Crystal record: Mo3C2P (R32)

Mo3C2P was built from MoP (P-6m2) by replacing 66.7% of the P by C in an ordered pattern.

Method
GPAW relaxed the cell in PBE, with GPAW's PBE PAW data sets, plane waves to 500 eV, Gaussian smearing of 0.1 eV. A copy was also relaxed with the machine-learned potential PET-OMat-S.

Computing times, on virtual CPUs of a shared server
Method | k-points | One run
PBE (GPAW) | 10×10×10 | 4.7 min on 2 CPUs
r2SCAN (VASP) | 10×10×10 | not given
PET-OMat-S | n/a | under 1 s on 1 CPU
One run is the wall time to compute the 6-atom cell from scratch, at fixed geometry with those k-points, plus any analysis of its bands, orbitals and charges, which differs between methods.

The density of states is a broadened average over interpolated bands, and can be 20% or more from the value at the Fermi level itself. The formation energy's elemental references include diamond-cubic C and orthorhombic P. The k-mesh alone can make changes of about 3% in the density of states, so its trend here is hardly resolved.

Structure
The crystal is trigonal (R32). Its primitive cell in extended XYZ format, in Å:
6
Lattice="-2.6394 -1.5239 2.9478 2.6394 -1.5239 2.9478 0 3.0477 2.9478" pbc="T T T"
C 0.88 1.524 4.408
C 0.88 -1.524 4.436
P -1.76 0 4.422
Mo 2.541 -1.524 2.948
Mo 0.049 -0.085 2.948
Mo 0.049 0.085 5.896

Properties
Property | PBE | PET-OMat-S
Formation energy (eV/atom) | −0.151 | −0.108
Volume per atom (Å³) | 11.86 | 11.84
Bulk modulus (GPa) | n/a | 283
Density of states at E_F (states/eV per atom) | 0.29 | n/a

It has no band gap in PBE, and the states at the Fermi level are mainly Mo d.

Stability
At 0 K, PET-OMat-S finds no imaginary vibration in a supercell of 48 atoms.